Relaxed structures: Na3V6N11

Hydrostatic pressure was applied to Na3V6N11. The atoms and the lattice relaxed at each pressure.

Na3V6N11 (P4bm), relaxed in PBEsol:
{"group": "P4bm", "cell": {"a": 10.442, "c": 5.064}, "sites": [["N", "2b", 0, 0.5, 0.0942], ["N", "4c", 0.1418, 0.6418, 0.6933], ["N", "8d", 0.0721, 0.7686, 0.1855], ["N", "8d", 0.0845, 0.1763, 0.6267], ["Na", "2a", 0, 0, 0.9921], ["Na", "4c", 0.1769, 0.3231, 0.0003], ["V", "4c", 0.119, 0.619, 0.0533], ["V", "8d", 0.0742, 0.7876, 0.5349]]}

Na3V6N11 (P4bm), relaxed in r2SCAN+rVV10:
{"group": "P4bm", "cell": {"a": 10.397, "c": 5.053}, "sites": [["N", "2b", 0, 0.5, 0.1006], ["N", "4c", 0.1396, 0.6396, 0.6892], ["N", "8d", 0.0721, 0.7697, 0.1822], ["N", "8d", 0.0855, 0.177, 0.6294], ["Na", "2a", 0, 0, 0.9896], ["Na", "4c", 0.1774, 0.3226, 0.0081], ["V", "4c", 0.1188, 0.6188, 0.0519], ["V", "8d", 0.0731, 0.7875, 0.5333]]}

Na3V6N11 (P4bm), at 2.5 GPa, relaxed in PBEsol:
{"group": "P4bm", "cell": {"a": 10.344, "c": 4.93}, "sites": [["N", "2b", 0, 0.5, 0.1108], ["N", "4c", 0.1339, 0.6339, 0.6798], ["N", "8d", 0.0708, 0.7714, 0.1749], ["N", "8d", 0.0884, 0.1773, 0.6306], ["Na", "2a", 0, 0, 0.9938], ["Na", "4c", 0.1774, 0.3226, 0.0222], ["V", "4c", 0.1182, 0.6182, 0.0508], ["V", "8d", 0.0711, 0.7863, 0.5341]]}

Na3V6N11 (P4bm), at 2.5 GPa, relaxed in r2SCAN+rVV10:
{"group": "P4bm", "cell": {"a": 10.297, "c": 4.951}, "sites": [["N", "2b", 0, 0.5, 0.1154], ["N", "4c", 0.1329, 0.6329, 0.6787], ["N", "8d", 0.071, 0.772, 0.1741], ["N", "8d", 0.0891, 0.1781, 0.6325], ["Na", "2a", 0, 0, 0.9903], ["Na", "4c", 0.1778, 0.3222, 0.0254], ["V", "4c", 0.1182, 0.6182, 0.0495], ["V", "8d", 0.0704, 0.7862, 0.5323]]}

Na3V6N11 (P4bm), at 5 GPa, relaxed in PBEsol:
{"group": "P4bm", "cell": {"a": 10.347, "c": 4.688}, "sites": [["N", "2b", 0, 0.5, 0.1262], ["N", "4c", 0.1264, 0.6264, 0.661], ["N", "8d", 0.0686, 0.7733, 0.1596], ["N", "8d", 0.092, 0.1774, 0.6334], ["Na", "2a", 0, 0, 0.0007], ["Na", "4c", 0.1781, 0.3219, 0.049], ["V", "4c", 0.1167, 0.6167, 0.0512], ["V", "8d", 0.0678, 0.7854, 0.5368]]}

Na3V6N11 (P4bm), at 5 GPa, relaxed in r2SCAN+rVV10:
{"group": "P4bm", "cell": {"a": 10.215, "c": 4.853}, "sites": [["N", "2b", 0, 0.5, 0.128], ["N", "4c", 0.1273, 0.6273, 0.6696], ["N", "8d", 0.0697, 0.7737, 0.1669], ["N", "8d", 0.0922, 0.1789, 0.6351], ["Na", "2a", 0, 0, 0.9912], ["Na", "4c", 0.1782, 0.3218, 0.0395], ["V", "4c", 0.1174, 0.6174, 0.0477], ["V", "8d", 0.068, 0.785, 0.5319]]}

Na3V6N11 (P4bm), at 10 GPa, relaxed in PBEsol:
{"group": "P4bm", "cell": {"a": 10.938, "c": 3.824}, "sites": [["N", "2b", 0, 0.5, 0.0967], ["N", "4c", 0.1267, 0.6267, 0.5983], ["N", "8d", 0.051, 0.7671, 0.0983], ["N", "8d", 0.0973, 0.1669, 0.5979], ["Na", "2a", 0, 0, 0.0993], ["Na", "4c", 0.1797, 0.3203, 0.0985], ["V", "4c", 0.111, 0.611, 0.0988], ["V", "8d", 0.0635, 0.7869, 0.5991]]}
